Crystal record: Pb5HgSe5Te (P3m1)

Pb5HgSe5Te was modelled from Cd5HgSe5Te (P3m1; itself made from CdSe by substitution) by replacing Cd by Pb.

How was it computed?
PBEsol: plane-wave DFT (VASP), gave the structure
PET-OMat-S: machine-learned potential, relaxed for itself

Computing times, on virtual CPUs of a shared server
Method | k-points | One run
PBEsol (VASP) | 8×8×1 | 3.9 min on 1 CPU
LAK (VASP) | 8×8×1 | 13 min on 6 CPUs
PET-OMat-S | n/a | under 1 s on 1 CPU
One run is the wall time to compute the 12-atom cell from scratch, at fixed geometry with those k-points, plus any analysis of its bands, orbitals and charges, which differs between methods.

The cell's proportions changed by 40% as it relaxed. A machine-learned potential finds that this structure, once disturbed, distorts and gains at least 77 meV per atom. The density of states is a broadened average over interpolated bands, and can be 20% or more from the value at the Fermi level itself.

Where are the atoms?
The crystal is trigonal (P3m1). Its primitive cell in fractional coordinates:
a, b, c = 5.162, 5.162, 18.097 Å; α, β, γ = 90°, 90°, 120°
Se 0.6667 0.3333 0.3138
Se 0.6667 0.3333 0.6439
Se 0.3333 0.6667 0.4711
Se 0.6667 0.3333 0.9808
Se 0.3333 0.6667 0.81
Pb 0.6667 0.3333 0.1511
Pb 0.6667 0.3333 0.4738
Pb 0.3333 0.6667 0.6429
Pb 0.6667 0.3333 0.8113
Pb 0.3333 0.6667 0.9756
Te 0.3333 0.6667 0.1586
Hg 0.3333 0.6667 0.3188

What does the calculation predict?
Property | Method and value
Formation energy (eV/atom) | PBEsol gives −0.316, PET-OMat-S gives −0.369
Volume per atom (Å³) | PBEsol gives 34.81, PET-OMat-S gives 36.99
Density of states within 0.4 eV of E_F (states/eV per atom) | PBEsol gives 0.08

It has no band gap in PBEsol.

What is known of its stability?
At 0 K, PET-OMat-S finds a vibration that is very soft or unstable.